Relaxed structures: InF3

In InF3, a fraction x of the In atoms was replaced by Sc. Every composition used one cell of 8 atoms with 2 of these sites, and the atoms and the lattice relaxed.

ScInF6 (R-3), relaxed in LDA (VASP) (doubtful: it relaxed to a cell whose proportions differ from the given one's by over 8%):
{"group": "R-3", "cell": {"a": 5.118, "c": 14.33}, "sites": [["F", "18f", 0.0063, 0.3644, 0.7485], ["In", "3b", 0, 0, 0.5], ["Sc", "3a", 0, 0, 0]]}

ScInF6 (R-3), relaxed in r2SCAN (our DFT code):
{"group": "R-3", "cell": {"a": 5.461, "c": 14.239}, "sites": [["F", "18f", 0.0052, 0.6012, 0.7488], ["In", "3b", 0, 0, 0.5], ["Sc", "3a", 0, 0, 0]]}

ScF3 (R-3c), relaxed in LDA (VASP):
{"group": "R-3c", "cell": {"a": 5.622, "c": 13.789}, "sites": [["F", "18e", 0, 0.4855, 0.75], ["Sc", "6b", 0, 0, 0]]}
